Relaxed structures: Au5Ag3In6Sn2

One point defect at a time was put into Au5Ag3In6Sn2: In-on-Ag antisite (site 3 of 3); In vacancy (site 2 of 4). The perfect cell has 32 atoms. Its lattice was held, and the atoms relaxed.

Au5Ag3In6Sn2 (Pmm2), relaxed in r2SCAN:
{"group": "Pmm2", "cell": {"a": 3.682, "b": 8.775, "c": 10.54}, "sites": [["Ag", "1a", 0, 0, 0.4129], ["Ag", "1c", 0.5, 0, 0.9151], ["Ag", "1d", 0.5, 0.5, 0.9118], ["Au", "1b", 0, 0.5, 0.4091], ["Au", "2g", 0, 0.2486, 0.5886], ["Au", "2h", 0.5, 0.2513, 0.0862], ["In", "1a", 0, 0, 0.1475], ["In", "1b", 0, 0.5, 0.1457], ["In", "2g", 0, 0.2494, 0.8566], ["In", "2h", 0.5, 0.2534, 0.3524], ["Sn", "1c", 0.5, 0, 0.6474], ["Sn", "1d", 0.5, 0.5, 0.6428]]}

Au5Ag3In6Sn2 (Pmm2), relaxed in PBEsol:
{"group": "Pmm2", "cell": {"a": 3.592, "b": 8.804, "c": 10.446}, "sites": [["Ag", "1a", 0, 0, 0.9166], ["Ag", "1b", 0, 0.5, 0.914], ["Ag", "1c", 0.5, 0, 0.4141], ["Au", "1d", 0.5, 0.5, 0.4109], ["Au", "2g", 0, 0.2509, 0.0847], ["Au", "2h", 0.5, 0.2487, 0.5863], ["In", "1c", 0.5, 0, 0.1481], ["In", "1d", 0.5, 0.5, 0.1464], ["In", "2g", 0, 0.2522, 0.3515], ["In", "2h", 0.5, 0.2497, 0.8556], ["Sn", "1a", 0, 0, 0.6488], ["Sn", "1b", 0, 0.5, 0.6449]]}

A neutral In-on-Ag antisite (site 3 of 3) in Au5Ag3In6Sn2 (Pmm2), 32-atom cell, relaxed in r2SCAN:
32
Lattice="7.3637 0 0 0 -8.7745 0 -3.6819 0 -10.5402" pbc="T T T"
Ag -1.841 0 -9.657
Ag 1.841 0 -9.707
In -1.841 -4.387 -9.57
Ag 1.841 -4.387 -9.609
In 0.078 -6.666 -9.018
In 3.603 -6.666 -9.018
In 0.078 -2.109 -9.018
In 3.603 -2.109 -9.018
Sn 1.841 -4.387 -6.792
Sn -1.841 0 -6.846
Sn 1.841 0 -6.811
Sn -1.841 -4.387 -6.58
Au 0.003 -6.614 -6.21
Au 3.679 -6.614 -6.21
Au 0.003 -2.161 -6.21
Au 3.679 -2.161 -6.21
Au 0.129 -4.387 -4.341
Au 3.553 -4.387 -4.341
Ag -0.141 0 -4.333
Ag 3.823 0 -4.333
In 1.841 -6.648 -3.705
In 5.523 -6.47 -3.735
In 5.523 -2.305 -3.735
In 1.841 -2.126 -3.705
In -0.034 -4.387 -1.596
In 3.716 -4.387 -1.596
In 0.008 0 -1.541
In 3.674 0 -1.541
Au 1.841 -6.547 -0.887
Au 5.523 -6.549 -0.941
Au 1.841 -2.228 -0.887
Au 5.523 -2.226 -0.941

A neutral In-on-Ag antisite (site 3 of 3) in Au5Ag3In6Sn2 (Pmm2), 32-atom cell, relaxed in PBEsol:
32
Lattice="7.1831 0 0 0 -8.8039 0 -3.5916 0 -10.446" pbc="T T T"
Ag 1.796 -4.402 -9.565
Ag -1.796 0 -9.597
Ag 1.796 0 -9.628
In -1.796 -4.402 -9.484
In 0.072 -6.689 -8.921
In 3.519 -6.689 -8.921
In 0.072 -2.115 -8.921
In 3.519 -2.115 -8.921
Sn 1.796 -4.402 -6.789
Sn -1.796 0 -6.818
Sn 1.796 0 -6.749
Sn -1.796 -4.402 -6.512
Au 0.008 -6.63 -6.124
Au 3.584 -6.63 -6.124
Au 0.008 -2.173 -6.124
Au 3.584 -2.173 -6.124
Au 0.229 -4.402 -4.311
Au 3.362 -4.402 -4.311
Ag -0.236 0 -4.309
Ag 3.828 0 -4.309
In 1.796 -6.759 -3.672
In 5.387 -6.431 -3.698
In 5.387 -2.373 -3.698
In 1.796 -2.045 -3.672
In -0.022 -4.402 -1.587
In 3.614 -4.402 -1.587
In -0.004 0 -1.543
In 3.595 0 -1.543
Au 1.796 -6.576 -0.867
Au 5.387 -6.576 -0.92
Au 1.796 -2.228 -0.867
Au 5.387 -2.228 -0.92

A neutral In vacancy (site 2 of 4) in Au5Ag3In6Sn2 (Pmm2), 32-atom cell, relaxed in r2SCAN:
31
Lattice="7.3637 0 0 0 -8.7745 0 -3.6819 0 -10.5402" pbc="T T T"
Ag -2.065 -4.254 -9.597
Ag 2.065 -4.254 -9.597
Ag -2.061 -0.11 -9.645
Ag 2.061 -0.11 -9.645
In 0 -6.593 -9.112
In 0 -2.179 -9.074
In 3.682 -6.577 -8.974
Sn -1.88 -0.069 -6.873
Sn 1.88 -0.069 -6.873
Sn -1.879 -4.336 -6.813
Sn 1.879 -4.336 -6.813
Au 0 -6.593 -6.33
Au 3.682 -6.597 -6.162
Au 0 -2.185 -6.175
Au 3.682 -2.18 -6.128
Ag 0 -8.72 -4.4
Au 0 -4.447 -4.353
Ag 3.682 -8.749 -4.306
Au 3.682 -4.425 -4.262
In 1.827 -6.556 -3.663
In 5.537 -6.556 -3.663
In 1.831 -2.238 -3.739
In 5.533 -2.238 -3.739
In 0 -4.344 -1.562
In 0 -0.041 -1.593
In 3.682 -8.763 -1.499
In 3.682 -4.394 -1.483
Au 1.861 -2.201 -0.941
Au 5.502 -2.201 -0.941
Au 1.834 -6.556 -0.832
Au 5.53 -6.556 -0.832

A neutral In vacancy (site 2 of 4) in Au5Ag3In6Sn2 (Pmm2), 32-atom cell, relaxed in PBEsol:
31
Lattice="7.1831 0 0 0 -8.8039 0 -3.5916 0 -10.446" pbc="T T T"
Ag -1.997 -0.083 -9.572
Ag 1.997 -0.083 -9.572
Ag -1.986 -4.307 -9.538
Ag 1.986 -4.307 -9.538
In 0 -6.615 -8.988
In 0 -2.187 -9.013
In 3.592 -6.598 -8.893
Sn -1.834 -4.355 -6.771
Sn 1.834 -4.355 -6.771
Sn -1.834 -0.056 -6.819
Sn 1.834 -0.056 -6.819
Au 0 -6.614 -6.219
Au 3.592 -6.616 -6.078
Au 0 -2.192 -6.119
Au 3.592 -2.188 -6.061
Ag 0 -8.765 -4.376
Ag 3.592 -8.793 -4.275
Au 0 -4.446 -4.338
Au 3.592 -4.417 -4.238
In 1.774 -2.229 -3.681
In 5.409 -2.229 -3.681
In 1.792 -6.586 -3.646
In 5.392 -6.586 -3.646
In 0 -8.773 -1.59
In 0 -4.43 -1.563
In 3.592 -4.339 -1.461
In 3.592 -0.063 -1.474
Au 1.712 -2.208 -0.893
Au 5.471 -2.208 -0.893
Au 1.843 -6.588 -0.835
Au 5.341 -6.588 -0.835
